Relaxed structures: ScNiO3

Hydrostatic pressure was applied to ScNiO3. The atoms and the lattice relaxed at each pressure.

ScNiO3 (P4mm), unstable to distortion according to a learned potential, relaxed in PBEsol (VASP):
{"group": "P4mm", "cell": {"a": 3.571, "c": 4.08}, "sites": [["Ni", "1b", 0.5, 0.5, 0.6315], ["O", "1b", 0.5, 0.5, 0.1614], ["O", "2c", 0, 0.5, 0.7155], ["Sc", "1a", 0, 0, 0.0047]]}

ScNiO3 (P4mm), at 1.5 GPa, relaxed in PBEsol (VASP):
{"group": "P4mm", "cell": {"a": 3.565, "c": 4.048}, "sites": [["Ni", "1b", 0.5, 0.5, 0.632], ["O", "1b", 0.5, 0.5, 0.1599], ["O", "2c", 0, 0.5, 0.7145], ["Sc", "1a", 0, 0, 0.0075]]}

ScNiO3 (P4mm), at 3 GPa, relaxed in PBEsol (VASP):
{"group": "P4mm", "cell": {"a": 3.559, "c": 4.02}, "sites": [["Ni", "1b", 0.5, 0.5, 0.6321], ["O", "1b", 0.5, 0.5, 0.1588], ["O", "2c", 0, 0.5, 0.7137], ["Sc", "1a", 0, 0, 0.0102]]}

ScNiO3 (P4mm), at 4.5 GPa, relaxed in PBEsol (VASP):
{"group": "P4mm", "cell": {"a": 3.553, "c": 3.994}, "sites": [["Ni", "1b", 0.5, 0.5, 0.6323], ["O", "1b", 0.5, 0.5, 0.1578], ["O", "2c", 0, 0.5, 0.7128], ["Sc", "1a", 0, 0, 0.0128]]}

ScNiO3 (P4mm), at 6 GPa, relaxed in PBEsol (VASP):
{"group": "P4mm", "cell": {"a": 3.546, "c": 3.969}, "sites": [["Ni", "1b", 0.5, 0.5, 0.6324], ["O", "1b", 0.5, 0.5, 0.1568], ["O", "2c", 0, 0.5, 0.712], ["Sc", "1a", 0, 0, 0.0153]]}
